Relaxed structures: CoPtSe4

The Co and Pt atoms of CoPtSe4 were arranged in different patterns on the sites that they share. All patterns used one cell of 24 atoms with 8 of these sites, and the atoms and the lattice relaxed.

CoPtSe4 (P2/m), relaxed in rVV10:
{"group": "P2/m", "cell": {"a": 5.081, "b": 3.697, "c": 6.435, "beta": 90.47}, "sites": [["Co", "1a", 0, 0, 0], ["Pt", "1f", 0, 0.5, 0.5], ["Se", "2m", 0.2554, 0, 0.3183], ["Se", "2n", 0.2443, 0.5, 0.8502]]}

CoPtSe4 (P2/c), relaxed in r2SCAN+rVV10:
{"group": "P2/c", "cell": {"a": 5.015, "b": 7.272, "c": 6.272, "beta": 90.58}, "sites": [["Co", "2e", 0, 0.3772, 0.25], ["Pt", "2e", 0, 0.128, 0.75], ["Se", "4g", 0.2439, 0.3871, 0.9263], ["Se", "4g", 0.2528, 0.1366, 0.4097]]}

CoPtSe4 (P2/c), relaxed in rVV10:
{"group": "P2/c", "cell": {"a": 5.09, "b": 7.425, "c": 6.402, "beta": 90.52}, "sites": [["Co", "2e", 0, 0.3771, 0.25], ["Pt", "2e", 0, 0.1279, 0.75], ["Se", "4g", 0.2445, 0.3878, 0.9264], ["Se", "4g", 0.2544, 0.1373, 0.409]]}

CoPtSe4 (P1), relaxed in rVV10:
24
Lattice="-5.0355 0.0034 -6.4687 5.1456 0.0069 -6.3692 5.088 -7.4045 0.0557" pbc="T T T"
Co 0.105 -0.006 -12.807
Se 3.938 -5.641 -11.642
Se 1.395 -3.698 -10.814
Se 6.429 -7.302 -10.677
Pt 0.085 -1.816 -9.66
Co 5.169 -5.554 -9.541
Se 3.919 -7.308 -8.469
Se 3.911 -3.785 -8.465
Se 1.345 -5.65 -7.416
Se 6.356 -5.546 -7.437
Se 1.353 -1.753 -7.433
Co 5.149 -7.365 -6.393
Pt 0.047 -3.708 -6.385
Co 5.15 -3.707 -6.4
Se 3.902 -5.539 -5.427
Se 3.89 -1.857 -5.425
Se -1.249 -1.739 -5.403
Se 1.338 -0.001 -4.382
Se 1.324 -3.795 -4.19
Pt 5.119 -5.558 -3.184
Pt 0.024 -1.857 -3.177
Se 3.764 -3.693 -2.102
Se 3.806 -7.394 -1.979
Se 1.253 -1.856 -0.943

CoPtSe4 (C2/m), relaxed in rVV10:
{"group": "C2/m", "cell": {"a": 10.19, "b": 14.826, "c": 8.166, "beta": 128.27}, "sites": [["Co", "4f", 0.25, 0.25, 0.5], ["Co", "4g", 0, 0.1248, 0], ["Pt", "4g", 0, 0.3723, 0], ["Pt", "4i", 0.2456, 0, 0.4897], ["Se", "4i", 0.0468, 0.5, 0.8293], ["Se", "4i", 0.0491, 0, 0.8531], ["Se", "8j", 0.0341, 0.2436, 0.8235], ["Se", "8j", 0.2026, 0.1308, 0.6572], ["Se", "8j", 0.216, 0.3682, 0.6782]]}
